Computed properties of MnCo3Pt7Ni5 (Imm2)

The starting structure is that of NiPt (P4/mmm), with 3/8 of the Ni replaced by Co and 1/8 of the Pt replaced by Mn in one ordered arrangement.

How was it computed?
Structure relaxed by PBEsol in a DFT program. Relaxed separately: the machine-learned potential MACE-MPA-0 and r2SCAN.

Computing times, on virtual CPUs of a shared AMD EPYC server
Method | k-points | One run
PBEsol | 8×8×8 | 3.7 min on 4 CPUs
r2SCAN | 8×8×8 | 1.9 min on 8 CPUs
MACE-MPA-0 | n/a | under 1 s on 1 CPU
PBEsol+DMFT (w2dynamics) | 10×10×10 | not given
One run is the wall time to compute the 16-atom cell from scratch, at fixed geometry with those k-points, plus any analysis of its bands, orbitals and charges, which differs between methods. DMFT's k-points and times are for primitive cells, which can have fewer atoms, and one run covers its bands and all the iterations of its loop.

The formation energy's elemental references include antiferromagnetic fcc Mn. The density of states is a broadened average over interpolated bands, and can be 20% or more from the value at the Fermi level itself. Bulk MnCo3Pt7Ni5 was computed with parallel spins. At its relaxed geometry under PBEsol, one antiparallel start ends about 25 meV per magnetic atom higher, and no other order was tried.

Where are the atoms?
The crystal is orthorhombic (Imm2). Its primitive cell in fractional coordinates:
a, b, c = 3.757, 3.755, 14.688 Å; α, β, γ = 97.34°, 82.65°, 90°
Mn 0.25 0.75 0.5001
Co 0.1878 0.3122 0.6244
Co 0.3122 0.1878 0.3755
Co 0.9372 0.5628 0.1255
Ni 0.5628 0.9372 0.8745
Ni 0.0632 0.4368 0.8737
Ni 0.4374 0.0626 0.1253
Ni 0.6887 0.8113 0.6226
Ni 0.8108 0.6892 0.3785
Pt 0.0002 0.9998 0.9996
Pt 0.4996 0.5004 0.0007
Pt 0.6263 0.3737 0.7474
Pt 0.7499 0.2501 0.5002
Pt 0.8738 0.1262 0.2523
Pt 0.1257 0.8743 0.7487
Pt 0.3745 0.6255 0.2511

What does the calculation predict?
Formation energy (eV/atom): PBEsol gives −0.083, MACE-MPA-0 gives −0.107, r2SCAN gives −0.182
Bulk modulus (GPa): PBEsol gives 236, MACE-MPA-0 gives 215
Density of states within 0.4 eV of E_F (states/eV per atom): PBEsol gives 1.33, r2SCAN gives 0.82
Shear modulus (GPa): PBEsol gives 108, MACE-MPA-0 gives 93

What is known of its stability?
At 0 K, PBEsol finds no imaginary vibration at the zone centre.